Trigonal Zr5C2O3 from first principles

This crystal was modelled from Zr5C2N3 (R-3m; itself made from ZrN by substitution) by replacing N by O.

How was it computed?
Structure relaxed by PBEsol in the program VASP. Relaxed separately: the machine-learned potential MACE-MPA-0.

Computing times, on virtual CPUs of a shared server
Method | k-points | One run
PBEsol (VASP) | 11×11×11 | 3.1 min on 4 CPUs
LAK (VASP) | 11×11×11 | 5.3 min on 8 CPUs
MACE-MPA-0 | n/a | under 1 s on 1 CPU
One run is the wall time to compute the 10-atom cell from scratch, at fixed geometry with those k-points, plus any analysis of its bands, orbitals and charges, which differs between methods.

A machine-learned potential finds that this structure, once disturbed, distorts and gains at least 54 meV per atom. The density of states is a broadened average over interpolated bands, and can be 20% or more from the value at the Fermi level itself. The formation energy's elemental references include diamond-cubic C.

Where are the atoms?
The crystal is trigonal (R-3m). Its primitive cell in extended XYZ format, in Å:
10
Lattice="1.6416 2.8433 0 -3.2831 0 0 1.6416 -0.9478 13.062" pbc="T T T"
C 0 0 7.92
C 0 1.896 5.142
O 1.642 0.948 10.545
O 0 0 0
O -1.642 0.948 2.517
Zr 0 1.896 9.123
Zr 0 0 11.841
Zr 0 1.896 1.221
Zr 0 0 3.939
Zr 1.642 0.948 6.531

What is known of its stability?
At 0 K, MACE-MPA-0 finds it unstable, with imaginary vibration in a supercell of 40 atoms (down to 136i cm⁻¹).

What does the calculation predict?
Property | Method and value
Formation energy (eV/atom) | PBEsol gives −1.941, MACE-MPA-0 gives −1.870
Volume per atom (Å³) | PBEsol gives 12.19, MACE-MPA-0 gives 12.73
Bulk modulus (GPa) | MACE-MPA-0 gives 224
Density of states at E_F (states/eV per atom) | PBEsol gives 0.41

It has no band gap in PBEsol, and the states at the Fermi level are mainly Zr d.